Relaxed structures: RuCu3Al8

One point defect at a time was put into RuCu3Al8: Al vacancy; Ru-on-Al antisite; Al-on-Cu antisite. The perfect cell has 24 atoms. Its lattice was held, and the atoms relaxed.

A neutral Al vacancy in RuCu3Al8 (Pm-3m), 24-atom cell, relaxed in r2SCAN:
{"group": "R3m", "cell": {"a": 8.17, "c": 20.012}, "sites": [["Al", "3a", 0, 0, 0.1261], ["Al", "3a", 0, 0, 0.3763], ["Al", "3a", 0, 0, 0.8696], ["Al", "9b", 0.0015, 0.5007, 0.8749], ["Al", "9b", 0.167, 0.334, 0.4585], ["Al", "9b", 0.1676, 0.3353, 0.9585], ["Al", "9b", 0.1688, 0.3376, 0.7092], ["Cu", "9b", 0.1668, 0.3336, 0.0835], ["Cu", "9b", 0.1671, 0.3343, 0.584], ["Ru", "3a", 0, 0, 0.2513], ["Ru", "3a", 0, 0, 0.7458]]}

A neutral Al vacancy in RuCu3Al8 (Pm-3m), 24-atom cell, relaxed in PBEsol:
{"group": "R3m", "cell": {"a": 8.155, "c": 19.976}, "sites": [["Al", "3a", 0, 0, 0.1259], ["Al", "3a", 0, 0, 0.376], ["Al", "3a", 0, 0, 0.8704], ["Al", "9b", 0.0001, 0.5001, 0.8752], ["Al", "9b", 0.167, 0.3339, 0.4585], ["Al", "9b", 0.1674, 0.3349, 0.9584], ["Al", "9b", 0.1679, 0.3359, 0.7087], ["Cu", "9b", 0.0001, 0.5, 0.2507], ["Cu", "9b", 0.1667, 0.3334, 0.0834], ["Ru", "3a", 0, 0, 0.251], ["Ru", "3a", 0, 0, 0.7466]]}

A neutral Ru-on-Al antisite in RuCu3Al8 (Pm-3m), 24-atom cell, relaxed in r2SCAN:
{"group": "R3m", "cell": {"a": 8.17, "c": 20.012}, "sites": [["Al", "3a", 0, 0, 0.1259], ["Al", "3a", 0, 0, 0.3753], ["Al", "3a", 0, 0, 0.8739], ["Al", "9b", 0.1673, 0.3346, 0.9585], ["Al", "9b", 0.1677, 0.3354, 0.7075], ["Al", "9b", 0.1695, 0.339, 0.4581], ["Al", "9b", 0.1711, 0.3421, 0.2111], ["Cu", "9b", 0, 0.5, 0.7507], ["Cu", "9b", 0.1674, 0.3349, 0.5838], ["Ru", "3a", 0, 0, 0.2491], ["Ru", "3a", 0, 0, 0.6225], ["Ru", "3a", 0, 0, 0.744]]}

A neutral Ru-on-Al antisite in RuCu3Al8 (Pm-3m), 24-atom cell, relaxed in PBEsol:
{"group": "R3m", "cell": {"a": 8.155, "c": 19.976}, "sites": [["Al", "3a", 0, 0, 0.1257], ["Al", "3a", 0, 0, 0.3752], ["Al", "3a", 0, 0, 0.874], ["Al", "9b", 0.1671, 0.3342, 0.7071], ["Al", "9b", 0.1673, 0.3347, 0.9585], ["Al", "9b", 0.1693, 0.3385, 0.4582], ["Al", "9b", 0.1715, 0.3431, 0.2114], ["Cu", "9b", 0.0001, 0.5001, 0.7507], ["Cu", "9b", 0.1676, 0.3353, 0.5838], ["Ru", "3a", 0, 0, 0.249], ["Ru", "3a", 0, 0, 0.6226], ["Ru", "3a", 0, 0, 0.7445]]}

A neutral Al-on-Cu antisite in RuCu3Al8 (Pm-3m), 24-atom cell, relaxed in r2SCAN:
{"group": "I4/mmm", "cell": {"a": 8.17, "c": 11.554}, "sites": [["Al", "2b", 0, 0, 0.5], ["Al", "16n", 0, 0.2481, 0.1235], ["Al", "16n", 0, 0.262, 0.3689], ["Cu", "2a", 0, 0, 0], ["Cu", "8f", 0.25, 0.25, 0.25], ["Ru", "4c", 0, 0.5, 0]]}

A neutral Al-on-Cu antisite in RuCu3Al8 (Pm-3m), 24-atom cell, relaxed in PBEsol:
{"group": "I4/mmm", "cell": {"a": 8.155, "c": 11.533}, "sites": [["Al", "2b", 0, 0, 0.5], ["Al", "16n", 0, 0.2479, 0.1234], ["Al", "16n", 0, 0.2621, 0.3687], ["Cu", "2a", 0, 0, 0], ["Cu", "8f", 0.25, 0.25, 0.25], ["Ru", "4c", 0, 0.5, 0]]}
